Relaxed structures: TbCo2B2

Films of TbCo2B2 with (100) faces were cut to different thicknesses. Each has the bulk's composition, and bare surfaces. The in-plane lattice was held at the bulk's, and all atoms relaxed.

TbCo2B2 (I4/mmm), spin-polarized, not the ground state, relaxed in PBEsol (our DFT code):
{"group": "I4/mmm", "cell": {"a": 3.503, "c": 9.193}, "sites": [["B", "4e", 0, 0, 0.3528], ["Co", "4d", 0, 0.5, 0.25], ["Tb", "2a", 0, 0, 0]]}

TbCo2B2 (I4/mmm), spin-polarized, not the ground state, relaxed in r2SCAN (VASP):
{"group": "I4/mmm", "cell": {"a": 3.533, "c": 9.422}, "sites": [["B", "4e", 0, 0, 0.3454], ["Co", "4d", 0, 0.5, 0.25], ["Tb", "2a", 0, 0, 0]]}

The (100) surface of TbCo2B2 (I4/mmm), 3.5 Å film, spin-polarized, not the ground state, relaxed in PBEsol (our DFT code):
10
Lattice="9.1927 0 0 0 3.5027 0 0 0 14.7513" pbc="T T F"
Tb 4.596 1.751 6.09
Co 1.907 0 6.742
Co 7.286 0 6.742
B 0.899 1.751 7.071
B 8.294 1.751 7.071
B 3.698 0 7.68
B 5.495 0 7.68
Co 2.689 1.751 8.009
Co 6.503 1.751 8.009
Tb 0 0 8.662
